Relaxed structures: CsMgCuSe2

In CsMgCuSe2, every Mg atom was replaced by Ca, Zn or Cd. Each began in the structure of CsMgCuSe2, and the atoms and the lattice relaxed within its symmetry.

CsMgCuSe2 (Cmme), relaxed in PBEsol:
{"group": "Cmme", "cell": {"a": 6.413, "b": 14.527, "c": 5.951}, "sites": [["Cs", "4g", 0, 0.25, 0.7678], ["Cu", "4c", 0, 0, 0], ["Mg", "4b", 0.25, 0, 0.5], ["Se", "8m", 0, 0.1067, 0.2754]]}

CsMgCuSe2 (Cmme), relaxed in r2SCAN:
{"group": "Cmme", "cell": {"a": 6.484, "b": 14.728, "c": 6.068}, "sites": [["Cs", "4g", 0, 0.25, 0.7693], ["Cu", "4c", 0, 0, 0], ["Mg", "4b", 0.25, 0, 0.5], ["Se", "8m", 0, 0.1032, 0.2776]]}

CsCaCuSe2 (Cmme), unstable to distortion according to a learned potential, relaxed in PBEsol:
{"group": "Cmme", "cell": {"a": 7.346, "b": 15.514, "c": 5.641}, "sites": [["Ca", "4b", 0.25, 0, 0.5], ["Cs", "4g", 0, 0.25, 0.7629], ["Cu", "4c", 0, 0, 0], ["Se", "8m", 0, 0.1097, 0.2607]]}

CsCaCuSe2 (Cmme), unstable to distortion according to a learned potential, relaxed in r2SCAN:
{"group": "Cmme", "cell": {"a": 7.436, "b": 15.736, "c": 5.747}, "sites": [["Ca", "4b", 0.25, 0, 0.5], ["Cs", "4g", 0, 0.25, 0.7643], ["Cu", "4c", 0, 0, 0], ["Se", "8m", 0, 0.1074, 0.2609]]}

CsCdCuSe2 (Cmme), relaxed in HSE06:
{"group": "Cmme", "cell": {"a": 6.787, "b": 14.743, "c": 6.177}, "sites": [["Cd", "4b", 0.25, 0, 0.5], ["Cs", "4g", 0, 0.25, 0.7603], ["Cu", "4c", 0, 0, 0], ["Se", "8m", 0, 0.1052, 0.2706]]}

CsCdCuSe2 (Cmme), held on the lattice of CsMgCuSe2, relaxed in HSE06:
{"group": "Cmme", "cell": {"a": 6.537, "b": 14.784, "c": 6.125}, "sites": [["Cd", "4b", 0.25, 0, 0.5], ["Cs", "4g", 0, 0.25, 0.7588], ["Cu", "4c", 0, 0, 0], ["Se", "8m", 0, 0.1075, 0.2665]]}

CsCdCuSe2 (Cmme), held on the lattice of CsMgCuSe2, relaxed in PBEsol:
{"group": "Cmme", "cell": {"a": 6.413, "b": 14.527, "c": 5.951}, "sites": [["Cd", "4b", 0.25, 0, 0.5], ["Cs", "4g", 0, 0.25, 0.7566], ["Cu", "4c", 0, 0, 0], ["Se", "8m", 0, 0.1113, 0.2626]]}

CsCdCuSe2 (Cmme), held on the lattice of CsMgCuSe2, relaxed in r2SCAN:
{"group": "Cmme", "cell": {"a": 6.484, "b": 14.73, "c": 6.068}, "sites": [["Cd", "4b", 0.25, 0, 0.5], ["Cs", "4g", 0, 0.25, 0.758], ["Cu", "4c", 0, 0, 0], ["Se", "8m", 0, 0.1088, 0.263]]}
